Relaxed structures: PdLi8

In PdLi8, every Pd atom was replaced by Ni, Cu, Ag or Pt. Each began in the structure of PdLi8, and the atoms and the lattice relaxed within its symmetry.

PdLi8 (I4/mmm), relaxed in BEEF-vdW (VASP):
{"group": "I4/mmm", "cell": {"a": 8.797, "c": 4.003}, "sites": [["Li", "8h", 0.1549, 0.1549, 0.5], ["Li", "8i", 0, 0.3218, 0], ["Pd", "2a", 0, 0, 0]]}

NiLi8 (I4/mmm), relaxed in PBEsol (VASP):
{"group": "I4/mmm", "cell": {"a": 8.665, "c": 3.985}, "sites": [["Li", "8h", 0.152, 0.152, 0.5], ["Li", "8i", 0, 0.3155, 0], ["Ni", "2a", 0, 0, 0]]}

NiLi8 (I4/mmm), relaxed in BEEF-vdW (VASP):
{"group": "I4/mmm", "cell": {"a": 8.728, "c": 3.948}, "sites": [["Li", "8h", 0.1541, 0.1541, 0.5], ["Li", "8i", 0, 0.3181, 0], ["Ni", "2a", 0, 0, 0]]}

CuLi8 (I4/mmm), relaxed in PBEsol (VASP):
{"group": "I4/mmm", "cell": {"a": 8.687, "c": 4.144}, "sites": [["Cu", "2a", 0, 0, 0], ["Li", "8h", 0.1553, 0.1553, 0.5], ["Li", "8i", 0, 0.3203, 0]]}

CuLi8 (I4/mmm), relaxed in BEEF-vdW (VASP):
{"group": "I4/mmm", "cell": {"a": 8.892, "c": 3.964}, "sites": [["Cu", "2a", 0, 0, 0], ["Li", "8h", 0.1566, 0.1566, 0.5], ["Li", "8i", 0, 0.3253, 0]]}

AgLi8 (I4/mmm), relaxed in PBEsol (VASP):
{"group": "I4/mmm", "cell": {"a": 8.794, "c": 4.216}, "sites": [["Ag", "2a", 0, 0, 0], ["Li", "8h", 0.1575, 0.1575, 0.5], ["Li", "8i", 0, 0.3238, 0]]}

AgLi8 (I4/mmm), relaxed in BEEF-vdW (VASP):
{"group": "I4/mmm", "cell": {"a": 8.786, "c": 4.265}, "sites": [["Ag", "2a", 0, 0, 0], ["Li", "8h", 0.1609, 0.1609, 0.5], ["Li", "8i", 0, 0.3269, 0]]}

PtLi8 (I4/mmm), relaxed in PBEsol (VASP):
{"group": "I4/mmm", "cell": {"a": 8.604, "c": 4.04}, "sites": [["Li", "8h", 0.1502, 0.1502, 0.5], ["Li", "8i", 0, 0.3124, 0], ["Pt", "2a", 0, 0, 0]]}

PtLi8 (I4/mmm), relaxed in BEEF-vdW (VASP):
{"group": "I4/mmm", "cell": {"a": 8.638, "c": 4.046}, "sites": [["Li", "8h", 0.1515, 0.1515, 0.5], ["Li", "8i", 0, 0.3154, 0], ["Pt", "2a", 0, 0, 0]]}
